Sn3Si5 (P-4m2)

This crystal was derived from Ge3Si5 (P-4m2; itself made from Si by substitution) by replacing Ge by Sn.

Method
Structure relaxed by PBEsol in the program VASP. Also run on that structure: the hybrid HSE06@PBE (GPAW). Relaxed separately: the machine-learned potential PET-OMAD-S.

Computing times, on virtual CPUs of a shared Intel Xeon server
Method | k-points | One run
PBEsol (VASP) | 9×9×3 | not given
r2SCAN (GPAW) | 9×9×3 | 4.6 min on 2 CPUs
HSE06@PBE (GPAW) | 5×5×2 | 3.2 min on 2 CPUs
PET-OMAD-S | n/a | under 1 s on 1 CPU
One run is the wall time to compute the 8-atom cell from scratch, at fixed geometry with those k-points, plus any analysis of its bands, orbitals and charges, which differs between methods.

The thermal expansion is from quasi-harmonic theory to first order, for the perfect crystal. Against 85 measured crystals, PBEsol's mean coefficient was typically 8% off in insulators and 12% in metals, mostly too low, and one time in ten a quarter off or more. The phonons were computed in supercells, with k-meshes of their own. The learned potential's expansion is only a rough guide: typically 10% off PBEsol's, and at times a third or more.

Structure
The crystal is tetragonal (P-4m2). Its primitive cell in fractional coordinates:
a, b, c = 4.132, 4.132, 11.731 Å; α, β, γ = 90°, 90°, 90°
Si 0.5 0 0.6075
Si 0 0 0.5
Si 0 0.5 0.8695
Si 0.5 0 0.1305
Si 0 0.5 0.3925
Sn 0.5 0.5 0.7391
Sn 0 0 0
Sn 0.5 0.5 0.2609

Properties
Band gap (eV): PBEsol gives 0.10, HSE06@PBE gives 0.67
Formation energy (eV/atom): PBEsol gives 0.139, PET-OMAD-S gives 0.136
Volume per atom (Å³): PBEsol gives 25.03, PET-OMAD-S gives 24.99
Mean linear thermal expansion coefficient at 300 K (10⁻⁶/K): PBEsol gives 3.98, PET-OMAD-S gives 3.02

Stability
At 0 K, PBEsol finds no imaginary vibration at the zone centre. In PBEsol it is unstable against its elements.